Relaxed structures: LaB5C

In LaB5C, one C atom in 4 was replaced by N, Si or P. All runs used one cell of 28 atoms, in which the atoms and the lattice relaxed.

N substituting for C in LaB5C (P4mm), 1 in 4, relaxed in PBE (VASP):
{"group": "I4mm", "cell": {"a": 8.366, "c": 7.859}, "sites": [["B", "2a", 0, 0, 0.3386], ["B", "2a", 0, 0, 0.8422], ["B", "4b", 0, 0.5, 0.343], ["B", "8d", 0, 0.1514, 0.4976], ["B", "8d", 0, 0.1527, 0.9984], ["B", "8d", 0, 0.3485, 0.0028], ["B", "8d", 0, 0.349, 0.5008], ["C", "2a", 0, 0, 0.6424], ["C", "4b", 0, 0.5, 0.1458], ["La", "8c", 0.2435, 0.2435, 0.763], ["N", "2a", 0, 0, 0.1485]]}

Si substituting for C in LaB5C (P4mm), 1 in 4, relaxed in PBE (VASP):
{"group": "I4mm", "cell": {"a": 8.397, "c": 8.216}, "sites": [["B", "2a", 0, 0, 0.3807], ["B", "2a", 0, 0, 0.8448], ["B", "4b", 0, 0.5, 0.3346], ["B", "8d", 0, 0.1515, 0.5206], ["B", "8d", 0, 0.1572, 0.984], ["B", "8d", 0, 0.3501, 0.504], ["B", "8d", 0, 0.3517, 0.9854], ["C", "2a", 0, 0, 0.6588], ["C", "4b", 0, 0.5, 0.1393], ["La", "8c", 0.2469, 0.2469, 0.2576], ["Si", "2a", 0, 0, 0.1615]]}

P substituting for C in LaB5C (P4mm), 1 in 4, relaxed in PBE (VASP):
{"group": "I4mm", "cell": {"a": 8.388, "c": 8.155}, "sites": [["B", "2a", 0, 0, 0.3749], ["B", "2a", 0, 0, 0.8433], ["B", "4b", 0, 0.5, 0.3361], ["B", "8d", 0, 0.1519, 0.5182], ["B", "8d", 0, 0.1574, 0.9839], ["B", "8d", 0, 0.35, 0.5045], ["B", "8d", 0, 0.3516, 0.9878], ["C", "2a", 0, 0, 0.6558], ["C", "4b", 0, 0.5, 0.141], ["La", "8c", 0.2458, 0.2458, 0.2585], ["P", "2a", 0, 0, 0.1598]]}
